Monoclinic Ag2PbI4 from first principles

This crystal was derived from Ag2PbBr4 (C2/m) by replacing Br by I.

Structure relaxed by r2SCAN in our DFT code. Also run on that structure: the hybrid HSE06 (our DFT code). Relaxed separately: PBEsol (our DFT code).

Computing times, on virtual CPUs of a shared AMD EPYC server
Method | k-points | One run
r2SCAN (our DFT code) | 6×6×4 | 92 s on 1 CPU
PBEsol (our DFT code) | 6×6×4 | 61 s on 1 CPU
LAK (VASP) | 6×6×4 | not given
MS0 (VASP) | 6×6×4 | not given
HSE06 (our DFT code) | 4×4×2 | 61 s on 2 CPUs
DD-RSH-CAM (our DFT code) | 4×4×2 | 79 s on 2 CPUs
One run is the wall time to compute the 7-atom cell from scratch, at fixed geometry with those k-points, plus any analysis of its bands, orbitals and charges, which differs between methods. One run of DD-RSH-CAM (our DFT code) leaves out the run for its permittivity.

Spin-orbit coupling is left out of the properties listed below, though the crystal holds I and Pb. The formation energy's elemental references include the I2 molecule.

The crystal is monoclinic (C2/m). Its primitive cell in POSCAR format:
Ag2PbI4
1.0
-1.7276 7.302 -2.3732
-1.7276 7.302 2.3732
7.8775 0.0469 0
I Ag Pb
4 2 1
Direct
0.1238 0.1238 0.3982
0.8762 0.8762 0.6018
0.3675 0.3675 0.0781
0.6325 0.6325 0.9219
0.3189 0.3189 0.3996
0.6811 0.6811 0.6004
0 0 0

Ag has 4 I at 2.79 to 2.93 Å; Pb has 6 I at 3.24 to 3.27 Å.

Property | r2SCAN | HSE06 | PBEsol
Band gap (eV) | 2.60 | 3.11 | 2.08
Formation energy (eV/atom) | −0.619 | n/a | −0.528
Volume per atom (Å³) | 39.06 | n/a | 36.79
Bulk modulus (GPa) | n/a | n/a | 14
Harmonic-mean electron mass (m_e) | 0.384 | n/a | 0.334
Harmonic-mean hole mass (m_e) | 1.34 | n/a | n/a

In r2SCAN the gap is nearly direct; the valence edge is mainly I p and Ag d; the conduction edge is mainly Pb p and Ag s. The tight-binding model GFN1-xTB disagrees on the harmonic-mean hole mass, giving 0.67 m_e. Local-orbital WC in the program SIESTA has no result, as its relaxation didn't settle in 14 steps.

At 0 K, r2SCAN finds a vibration that is very soft or unstable.